Crystal record: In6AlN6Sb (R3m)

In6AlN6Sb was built from In6AlP6Sb (R3m; itself made from InP by substitution) by replacing P by N.

Method
We optimised the atoms and lattice with plane-wave PBEsol in our DFT code, keeping the symmetry. For comparison we relaxed it with the hybrid HSE06 (our DFT code) and the machine-learned potential MACE-MPA-0.

Computing times, on virtual CPUs of a shared AMD EPYC server
Method | k-points | One run
PBEsol (our DFT code) | 10×10×10 | 4.5 min on 1 CPU
HLE17 (VASP) | 10×10×10 | not given
r2SCAN (our DFT code) | 10×10×10 | 1.9 min on 2 CPUs
HSE06 (our DFT code) | 10×10×10 | 2.5 min on 16 CPUs
MACE-MPA-0 | n/a | under 1 s on 1 CPU
One run is the wall time to compute the 14-atom cell from scratch, at fixed geometry with those k-points, plus any analysis of its bands, orbitals and charges, which differs between methods.

An atom moved by 1.1 Å as the cell relaxed, so its bonds may not be those that it was built with. HSE06 tends to make a metal's bands too wide and its moments too large, so a GGA is often nearer to measurement. The density of states is a broadened average over interpolated bands, and can be 20% or more from the value at the Fermi level itself.

Properties
Property | PBEsol | HSE06 | MACE-MPA-0
Formation energy (eV/atom) | −0.091 | −0.031 | −0.063
Volume per atom (Å³) | 16.68 | 16.89 | 18.25
Bulk modulus (GPa) | n/a | n/a | 56
Density of states within 0.4 eV of E_F (states/eV per atom) | 0.14 | 0.08 | n/a

It has no band gap in PBEsol, and the states at the Fermi level are mainly Sb p, In p and N p. It has none in HSE06 either. The tight-binding model GFN1-xTB has no result, as it failed a test of convergence.

Stability
At 0 K, PBEsol finds no imaginary vibration at the zone centre, though MACE-MPA-0 finds it unstable, with imaginary vibration in a supercell of 56 atoms (down to 108i cm⁻¹).

Structure
data_In6AlN6Sb
_symmetry_space_group_name_H-M 'R3m'
_symmetry_Int_Tables_number 160
_cell_length_a 3.424
_cell_length_b 3.424
_cell_length_c 68.983
_cell_angle_alpha 90
_cell_angle_beta 90
_cell_angle_gamma 120
loop_
_atom_site_label
_atom_site_fract_x
_atom_site_fract_y
_atom_site_fract_z
Al1 0 0 0.8714
N1 0 0 0.0261
N2 0 0 0.7354
N3 0 0 0.1975
N4 0 0 0.8985
N5 0 0 0.6077
N6 0 0 0.3169
In1 0 0 0.995
In2 0 0 0.7042
In3 0 0 0.4139
In4 0 0 0.1652
In5 0 0 0.5766
In6 0 0 0.2858
Sb1 0 0 0.4558